Ti4Ag4Cu4AlGa3 (P-43m)

Ti4Ag4Cu4AlGa3 was built from ScAgCuAl (F-43m) by replacing Sc by Ti, then replacing 75% of the Al by Ga in an ordered pattern.

How was it computed?
The geometry is from r2SCAN (VASP, 500 eV cutoff) under symmetry constraints. Single-point runs followed with TM (VASP). Values from PBEsol (Quantum ESPRESSO) and the machine-learned potential PET-OMAD-S follow a separate relaxation.

Computing times, on virtual CPUs of a shared Intel Xeon server
Method | k-points | One run
r2SCAN (VASP) | 5×5×5 | not given
r2SCAN (GPAW) | 5×5×5 | 8.3 min on 8 CPUs
PBEsol (Quantum ESPRESSO) | 5×5×5 | not given
TM (VASP) | 5×5×5 | not given
PET-OMAD-S | n/a | under 1 s on 1 CPU
One run is the wall time to compute the 16-atom cell from scratch, at fixed geometry with those k-points, plus any analysis of its bands, orbitals and charges, which differs between methods.

TM is Tao and Mo's meta-GGA, which comes from an expansion of the density matrix. The density of states is a broadened average over interpolated bands, and can be 20% or more from the value at the Fermi level itself.

What does the calculation predict?
Property | Method and value
Formation energy (eV/atom) | r2SCAN gives −0.098, PBEsol gives −0.136, PET-OMAD-S gives −0.137
Volume per atom (Å³) | r2SCAN gives 14.95, PBEsol gives 14.65, PET-OMAD-S gives 14.67
Bulk modulus (GPa) | PET-OMAD-S gives 125
Density of states within 0.4 eV of E_F (states/eV per atom) | r2SCAN gives 0.50, PBEsol gives 0.57, TM gives 0.55

It has no band gap in r2SCAN, and the states at the Fermi level are mainly Ti d.

What is known of its stability?
At 0 K, PET-OMAD-S finds a vibration that is very soft or unstable.

Where are the atoms?
Cubic, P-43m (No. 215), with a = 6.207 Å
Ga 3c (0, 1/2, 1/2)
Al 1a (0, 0, 0)
Ti 3d (0, 0, 1/2), 1b (1/2, 1/2, 1/2)
Cu 4e (0.249, 0.249, 0.249)
Ag 4e (0.249, 0.249, 0.751)